Relaxed structures: Si3N4

The amount of C in Si3N4 was varied, by putting it in place of one N atom in cells of 28 and 14 atoms. In each cell the atoms and the lattice relaxed.

C substituting for N in Si3N4 (I-43d), 6.25% C, spin-polarized, relaxed in PBEsol (GPAW):
{"group": "R3", "cell": {"a": 9.239, "c": 11.138}, "sites": [["C", "3a", 0, 0, 0.7219], ["N", "3a", 0, 0, 0.2175], ["N", "3a", 0, 0, 0.4756], ["N", "3a", 0, 0, 0.963], ["N", "9b", 0.0153, 0.476, 0.5108], ["N", "9b", 0.017, 0.5387, 0.2596], ["N", "9b", 0.0211, 0.5421, 0.7602], ["N", "9b", 0.0257, 0.4812, 0.0108], ["Si", "9b", 0.0405, 0.8321, 0.4593], ["Si", "9b", 0.041, 0.2142, 0.7087], ["Si", "9b", 0.0426, 0.2068, 0.2083], ["Si", "9b", 0.043, 0.8332, 0.9563]]}

C substituting for N in Si3N4 (I-43d), 12.5% C, relaxed in PBEsol (GPAW):
{"group": "R3", "cell": {"a": 9.342, "c": 5.505}, "sites": [["C", "3a", 0, 0, 0.0608], ["N", "3a", 0, 0, 0.5601], ["N", "9b", 0.0173, 0.4775, 0.9806], ["N", "9b", 0.0201, 0.5428, 0.4771], ["Si", "9b", 0.0418, 0.8298, 0.0831], ["Si", "9b", 0.0419, 0.2105, 0.5855]]}
